Relaxed structures: Nb4VRu

In Nb4VRu, one Ru atom in 4 was replaced by Cu, Pd or Pt. All runs used one cell of 24 atoms, in which the atoms and the lattice relaxed.

Nb4VRu (P4/mmm), relaxed in PBEsol (our DFT code):
{"group": "P4/mmm", "cell": {"a": 3.174, "c": 9.573}, "sites": [["Nb", "2g", 0, 0, 0.3362], ["Nb", "2h", 0.5, 0.5, 0.1602], ["Ru", "1d", 0.5, 0.5, 0.5], ["V", "1a", 0, 0, 0]]}

Nb4VRu (P4/mmm), relaxed in SOGGA (VASP):
{"group": "P4/mmm", "cell": {"a": 3.166, "c": 9.549}, "sites": [["Nb", "2g", 0, 0, 0.3363], ["Nb", "2h", 0.5, 0.5, 0.1603], ["Ru", "1d", 0.5, 0.5, 0.5], ["V", "1a", 0, 0, 0]]}

Nb4VRu (P4/mmm), relaxed in r2SCAN+SOC (our DFT code):
{"group": "P4/mmm", "cell": {"a": 3.199, "c": 9.664}, "sites": [["Nb", "2g", 0, 0, 0.3366], ["Nb", "2h", 0.5, 0.5, 0.1599], ["Ru", "1d", 0.5, 0.5, 0.5], ["V", "1a", 0, 0, 0]]}

Nb4VRu (P4/mmm), relaxed in HSE06 (our DFT code):
{"group": "P4/mmm", "cell": {"a": 3.179, "c": 9.663}, "sites": [["Nb", "2g", 0, 0, 0.3369], ["Nb", "2h", 0.5, 0.5, 0.1589], ["Ru", "1d", 0.5, 0.5, 0.5], ["V", "1a", 0, 0, 0]]}

Cu substituting for Ru in Nb4VRu (P4/mmm), 1 in 4, relaxed in r2SCAN (our DFT code):
{"group": "I4/mmm", "cell": {"a": 6.416, "c": 19.213}, "sites": [["Cu", "2b", 0, 0, 0.5], ["Nb", "4e", 0, 0, 0.171], ["Nb", "4e", 0, 0, 0.3318], ["Nb", "8g", 0, 0.5, 0.1697], ["Nb", "16m", 0.2486, 0.2486, 0.0814], ["Ru", "2a", 0, 0, 0], ["Ru", "4c", 0, 0.5, 0], ["V", "8f", 0.25, 0.25, 0.25]]}

Cu substituting for Ru in Nb4VRu (P4/mmm), 1 in 4, relaxed in PBEsol (our DFT code):
{"group": "I4/mmm", "cell": {"a": 6.367, "c": 19.03}, "sites": [["Cu", "2b", 0, 0, 0.5], ["Nb", "4e", 0, 0, 0.1708], ["Nb", "4e", 0, 0, 0.332], ["Nb", "8g", 0, 0.5, 0.1695], ["Nb", "16m", 0.2486, 0.2486, 0.0816], ["Ru", "2a", 0, 0, 0], ["Ru", "4c", 0, 0.5, 0], ["V", "8f", 0.25, 0.25, 0.25]]}

Cu substituting for Ru in Nb4VRu (P4/mmm), 1 in 4, relaxed in SOGGA (VASP):
{"group": "I4/mmm", "cell": {"a": 6.349, "c": 18.986}, "sites": [["Cu", "2b", 0, 0, 0.5], ["Nb", "4e", 0, 0, 0.1707], ["Nb", "4e", 0, 0, 0.3319], ["Nb", "8g", 0, 0.5, 0.1694], ["Nb", "16m", 0.2486, 0.2486, 0.0815], ["Ru", "2a", 0, 0, 0], ["Ru", "4c", 0, 0.5, 0], ["V", "8f", 0.25, 0.25, 0.25]]}

Cu substituting for Ru in Nb4VRu (P4/mmm), 1 in 4, relaxed in r2SCAN+SOC (our DFT code):
{"group": "I4/mmm", "cell": {"a": 6.415, "c": 19.224}, "sites": [["Cu", "2b", 0, 0, 0.5], ["Nb", "4e", 0, 0, 0.171], ["Nb", "4e", 0, 0, 0.3318], ["Nb", "8g", 0, 0.5, 0.1697], ["Nb", "16m", 0.2487, 0.2487, 0.0814], ["Ru", "2a", 0, 0, 0], ["Ru", "4c", 0, 0.5, 0], ["V", "8f", 0.25, 0.25, 0.25]]}

Cu substituting for Ru in Nb4VRu (P4/mmm), 1 in 4, relaxed in HSE06 (our DFT code):
{"group": "I4/mmm", "cell": {"a": 6.375, "c": 19.252}, "sites": [["Cu", "2b", 0, 0, 0.5], ["Nb", "4e", 0, 0, 0.1714], ["Nb", "4e", 0, 0, 0.331], ["Nb", "8g", 0, 0.5, 0.1704], ["Nb", "16m", 0.2484, 0.2484, 0.0813], ["Ru", "2a", 0, 0, 0], ["Ru", "4c", 0, 0.5, 0], ["V", "8f", 0.25, 0.25, 0.25]]}

Pd substituting for Ru in Nb4VRu (P4/mmm), 1 in 4, relaxed in r2SCAN (our DFT code):
{"group": "I4/mmm", "cell": {"a": 6.43, "c": 19.242}, "sites": [["Nb", "4e", 0, 0, 0.1712], ["Nb", "4e", 0, 0, 0.3307], ["Nb", "8g", 0, 0.5, 0.1697], ["Nb", "16m", 0.2469, 0.2469, 0.0823], ["Pd", "2b", 0, 0, 0.5], ["Ru", "2a", 0, 0, 0], ["Ru", "4c", 0, 0.5, 0], ["V", "8f", 0.25, 0.25, 0.25]]}

Pd substituting for Ru in Nb4VRu (P4/mmm), 1 in 4, relaxed in PBEsol (our DFT code):
{"group": "I4/mmm", "cell": {"a": 6.379, "c": 19.073}, "sites": [["Nb", "4e", 0, 0, 0.171], ["Nb", "4e", 0, 0, 0.3309], ["Nb", "8g", 0, 0.5, 0.1696], ["Nb", "16m", 0.247, 0.247, 0.0824], ["Pd", "2b", 0, 0, 0.5], ["Ru", "2a", 0, 0, 0], ["Ru", "4c", 0, 0.5, 0], ["V", "8f", 0.25, 0.25, 0.25]]}

Pd substituting for Ru in Nb4VRu (P4/mmm), 1 in 4, relaxed in SOGGA (VASP):
{"group": "I4/mmm", "cell": {"a": 6.361, "c": 19.024}, "sites": [["Nb", "4e", 0, 0, 0.1709], ["Nb", "4e", 0, 0, 0.3309], ["Nb", "8g", 0, 0.5, 0.1695], ["Nb", "16m", 0.2471, 0.2471, 0.0823], ["Pd", "2b", 0, 0, 0.5], ["Ru", "2a", 0, 0, 0], ["Ru", "4c", 0, 0.5, 0], ["V", "8f", 0.25, 0.25, 0.25]]}

Pd substituting for Ru in Nb4VRu (P4/mmm), 1 in 4, relaxed in r2SCAN+SOC (our DFT code):
{"group": "I4/mmm", "cell": {"a": 6.429, "c": 19.253}, "sites": [["Nb", "4e", 0, 0, 0.1712], ["Nb", "4e", 0, 0, 0.3307], ["Nb", "8g", 0, 0.5, 0.1697], ["Nb", "16m", 0.2469, 0.2469, 0.0823], ["Pd", "2b", 0, 0, 0.5], ["Ru", "2a", 0, 0, 0], ["Ru", "4c", 0, 0.5, 0], ["V", "8f", 0.25, 0.25, 0.25]]}

Pd substituting for Ru in Nb4VRu (P4/mmm), 1 in 4, relaxed in HSE06 (our DFT code):
{"group": "I4/mmm", "cell": {"a": 6.39, "c": 19.246}, "sites": [["Nb", "4e", 0, 0, 0.1717], ["Nb", "4e", 0, 0, 0.33], ["Nb", "8g", 0, 0.5, 0.1702], ["Nb", "16m", 0.2467, 0.2467, 0.0823], ["Pd", "2b", 0, 0, 0.5], ["Ru", "2a", 0, 0, 0], ["Ru", "4c", 0, 0.5, 0], ["V", "8f", 0.25, 0.25, 0.25]]}

Pt substituting for Ru in Nb4VRu (P4/mmm), 1 in 4, relaxed in r2SCAN (our DFT code):
{"group": "I4/mmm", "cell": {"a": 6.438, "c": 19.211}, "sites": [["Nb", "4e", 0, 0, 0.1714], ["Nb", "4e", 0, 0, 0.3308], ["Nb", "8g", 0, 0.5, 0.1697], ["Nb", "16m", 0.2469, 0.2469, 0.0823], ["Pt", "2b", 0, 0, 0.5], ["Ru", "2a", 0, 0, 0], ["Ru", "4c", 0, 0.5, 0], ["V", "8f", 0.25, 0.25, 0.25]]}

Pt substituting for Ru in Nb4VRu (P4/mmm), 1 in 4, relaxed in PBEsol (our DFT code):
{"group": "I4/mmm", "cell": {"a": 6.387, "c": 19.048}, "sites": [["Nb", "4e", 0, 0, 0.1712], ["Nb", "4e", 0, 0, 0.3311], ["Nb", "8g", 0, 0.5, 0.1695], ["Nb", "16m", 0.2469, 0.2469, 0.0824], ["Pt", "2b", 0, 0, 0.5], ["Ru", "2a", 0, 0, 0], ["Ru", "4c", 0, 0.5, 0], ["V", "8f", 0.25, 0.25, 0.25]]}

Pt substituting for Ru in Nb4VRu (P4/mmm), 1 in 4, relaxed in SOGGA (VASP):
{"group": "I4/mmm", "cell": {"a": 6.369, "c": 18.997}, "sites": [["Nb", "4e", 0, 0, 0.1712], ["Nb", "4e", 0, 0, 0.3311], ["Nb", "8g", 0, 0.5, 0.1695], ["Nb", "16m", 0.247, 0.247, 0.0823], ["Pt", "2b", 0, 0, 0.5], ["Ru", "2a", 0, 0, 0], ["Ru", "4c", 0, 0.5, 0], ["V", "8f", 0.25, 0.25, 0.25]]}

Pt substituting for Ru in Nb4VRu (P4/mmm), 1 in 4, relaxed in r2SCAN+SOC (our DFT code):
{"group": "I4/mmm", "cell": {"a": 6.436, "c": 19.221}, "sites": [["Nb", "4e", 0, 0, 0.1713], ["Nb", "4e", 0, 0, 0.3309], ["Nb", "8g", 0, 0.5, 0.1697], ["Nb", "16m", 0.247, 0.247, 0.0823], ["Pt", "2b", 0, 0, 0.5], ["Ru", "2a", 0, 0, 0], ["Ru", "4c", 0, 0.5, 0], ["V", "8f", 0.25, 0.25, 0.25]]}

Pt substituting for Ru in Nb4VRu (P4/mmm), 1 in 4, relaxed in HSE06 (our DFT code):
{"group": "I4/mmm", "cell": {"a": 6.397, "c": 19.214}, "sites": [["Nb", "4e", 0, 0, 0.1719], ["Nb", "4e", 0, 0, 0.3303], ["Nb", "8g", 0, 0.5, 0.1702], ["Nb", "16m", 0.2466, 0.2466, 0.0824], ["Pt", "2b", 0, 0, 0.5], ["Ru", "2a", 0, 0, 0], ["Ru", "4c", 0, 0.5, 0], ["V", "8f", 0.25, 0.25, 0.25]]}
